Crystal record: Bi3InSeTe5 (Cm)

This crystal was derived from Bi3SbSeTe5 (Cm; itself made from Bi2Te3 by substitution) by replacing Sb by In.

The geometry is from r2SCAN (VASP, 450 eV cutoff) under symmetry constraints. Single-point runs followed with the hybrid HSE06@PBE (GPAW). Values from LDA (GPAW) follow a separate relaxation.

Computing times, on virtual CPUs of a shared server
Method | k-points | One run
r2SCAN (VASP) | 6×4×6 | not given
r2SCAN (GPAW) | 6×4×6 | 12 min on 8 CPUs
LDA (GPAW) | 6×4×6 | 4.7 min on 8 CPUs
mBJ (VASP) | 6×4×6 | not given
HSE06@PBE (GPAW) | 4×2×4 | 7.9 min on 8 CPUs
One run is the wall time to compute the 10-atom cell from scratch, at fixed geometry with those k-points, plus any analysis of its bands, orbitals and charges, which differs between methods.

The HSE06@PBE k-mesh misses a band edge, which was reached by a step of 0.21 eV along the r2SCAN bands. Spin-orbit coupling is left out of the properties listed below, though the crystal holds Bi and Te.

data_Bi3InSeTe5
_symmetry_space_group_name_H-M 'Cm'
_symmetry_Int_Tables_number 8
_cell_length_a 21.254
_cell_length_b 4.341
_cell_length_c 7.53
_cell_angle_alpha 90
_cell_angle_beta 97.24
_cell_angle_gamma 90
loop_
_atom_site_label
_atom_site_fract_x
_atom_site_fract_y
_atom_site_fract_z
Se1 0.3323 0 0.1037
In1 0.5946 0 0.2
Te1 0.1703 0 0.3802
Te2 0.0042 0 0.0127
Te3 0.6757 0 0.9067
Te4 0.4994 0 0.4906
Te5 0.8203 0 0.6076
Bi1 0.9034 0 0.2933
Bi2 0.401 0 0.8047
Bi3 0.0988 0 0.7004

At 0 K, the machine-learned potential PET-OMAD-S finds no imaginary vibration in a supercell of 80 atoms.

Band gap (eV): r2SCAN gives 0.66, HSE06@PBE gives 0.81, LDA gives 0.04
Formation energy (eV/atom): r2SCAN gives −0.310, LDA gives −0.227
Volume per atom (Å³): r2SCAN gives 34.46, LDA gives 30.67
Harmonic-mean electron mass (m_e): r2SCAN gives 0.270

In r2SCAN the gap is indirect; the valence edge is mainly Te p; the conduction edge is mainly Te p and In s.